Relaxed structures: RbNiFeAs2

Films of RbNiFeAs2 with (100) faces were cut to different thicknesses. Each has the bulk's composition, and bare surfaces. The in-plane lattice was held at the bulk's, and all atoms relaxed.

The (100) surface of RbNiFeAs2 (I-4m2), 3.8 Å film, relaxed in PBE (Quantum ESPRESSO) (doubtful):
10
Lattice="3.8168 0 0 0 14.4828 0 0 0 14.9085" pbc="T T F"
As 1.908 11.565 5.923
As 1.908 2.869 6.004
Ni 0 3.847 6.7
Fe 0 10.687 6.702
Rb 0 14.48 7.325
Rb 1.908 7.238 7.584
Fe 1.908 3.446 8.206
Ni 1.908 11.089 8.209
As 0 10.11 8.905
As 0 4.324 8.986

The (100) surface of RbNiFeAs2 (I-4m2), 5.7 Å film, relaxed in PBE (Quantum ESPRESSO) (doubtful):
15
Lattice="3.8168 0 0 0 14.4828 0 0 0 16.8171" pbc="T T F"
Rb 1.908 7.247 6.115
As 1.908 11.818 6.359
As 1.908 2.613 6.506
Ni 0 3.778 6.747
Fe 0 10.71 6.732
Rb 0 0.006 8.409
Fe 1.908 3.939 8.409
As 0 5.352 8.409
As 0 9.172 8.409
Ni 1.908 10.579 8.409
Ni 0 3.778 10.07
Fe 0 10.71 10.085
As 1.908 2.613 10.311
As 1.908 11.818 10.458
Rb 1.908 7.247 10.702

The (100) surface of RbNiFeAs2 (I-4m2), 7.6 Å film, relaxed in PBE (Quantum ESPRESSO) (doubtful):
20
Lattice="3.8168 0 0 0 14.4828 0 0 0 18.7256" pbc="T T F"
As 1.908 11.059 5.998
As 1.908 3.123 6.405
Rb 1.908 7.224 6.425
Fe 0 10.567 6.947
Ni 0 4.173 6.959
Rb 0 0.123 7.4
Ni 1.908 10.548 8.455
Fe 1.908 3.903 8.637
As 0 9.219 8.811
As 0 5.233 8.987
As 1.908 12.475 9.739
As 1.908 1.978 9.915
Fe 0 11.144 10.088
Ni 0 3.307 10.271
Rb 1.908 7.365 11.326
Fe 1.908 3.325 11.779
Ni 1.908 11.415 11.766
As 0 10.365 12.32
Rb 0 14.465 12.3
As 0 3.818 12.728
